Relaxed structures: HfPd3

In HfPd3, a fraction x of the Pd atoms was replaced by Pt. Every composition used one cell of 8 atoms with 6 of these sites, and the atoms and the lattice relaxed.

HfPd3 (Pm-3m), relaxed in MS-PBEl (VASP):
{"group": "Pm-3m", "cell": {"a": 3.965}, "sites": [["Hf", "1a", 0, 0, 0], ["Pd", "3c", 0, 0.5, 0.5]]}

Hf2Pd3Pt3 (Fmmm), relaxed in PBEsol (our DFT code):
{"group": "Fmmm", "cell": {"a": 7.907, "b": 7.937, "c": 7.978}, "sites": [["Hf", "8d", 0.25, 0, 0.25], ["Pd", "4b", 0, 0, 0.5], ["Pd", "8e", 0.25, 0.25, 0], ["Pt", "4a", 0, 0, 0], ["Pt", "8c", 0, 0.25, 0.25]]}

Hf2Pd3Pt3 (Fmmm), relaxed in optB86b-vdW (VASP):
{"group": "Fmmm", "cell": {"a": 7.94, "b": 7.983, "c": 8.028}, "sites": [["Hf", "8d", 0.25, 0, 0.25], ["Pd", "4b", 0, 0, 0.5], ["Pd", "8e", 0.25, 0.25, 0], ["Pt", "4a", 0, 0, 0], ["Pt", "8c", 0, 0.25, 0.25]]}

Hf2Pd3Pt3 (Fmmm), relaxed in MS-PBEl (VASP):
{"group": "Fmmm", "cell": {"a": 7.909, "b": 7.936, "c": 7.979}, "sites": [["Hf", "8d", 0.25, 0, 0.25], ["Pd", "4b", 0, 0, 0.5], ["Pd", "8e", 0.25, 0.25, 0], ["Pt", "4a", 0, 0, 0], ["Pt", "8c", 0, 0.25, 0.25]]}

Hf2Pd3Pt3 (Fmmm), relaxed in HSE06 (our DFT code):
{"group": "Fmmm", "cell": {"a": 7.945, "b": 7.974, "c": 8.022}, "sites": [["Hf", "8d", 0.25, 0, 0.25], ["Pd", "4b", 0, 0, 0.5], ["Pd", "8e", 0.25, 0.25, 0], ["Pt", "4a", 0, 0, 0], ["Pt", "8c", 0, 0.25, 0.25]]}

Hf2PdPt5 (I4/mmm), relaxed in PBEsol (our DFT code):
{"group": "I4/mmm", "cell": {"a": 5.635, "c": 7.946}, "sites": [["Hf", "4c", 0, 0.5, 0], ["Pd", "2b", 0, 0, 0.5], ["Pt", "2a", 0, 0, 0], ["Pt", "8f", 0.25, 0.25, 0.25]]}

Hf2PdPt5 (I4/mmm), relaxed in HSE06 (our DFT code):
{"group": "I4/mmm", "cell": {"a": 5.66, "c": 7.974}, "sites": [["Hf", "4c", 0, 0.5, 0], ["Pd", "2b", 0, 0, 0.5], ["Pt", "2a", 0, 0, 0], ["Pt", "8f", 0.25, 0.25, 0.25]]}

HfPt3 (Pm-3m), relaxed in optB86b-vdW (VASP):
{"group": "Pm-3m", "cell": {"a": 4.009}, "sites": [["Hf", "1a", 0, 0, 0], ["Pt", "3c", 0, 0.5, 0.5]]}
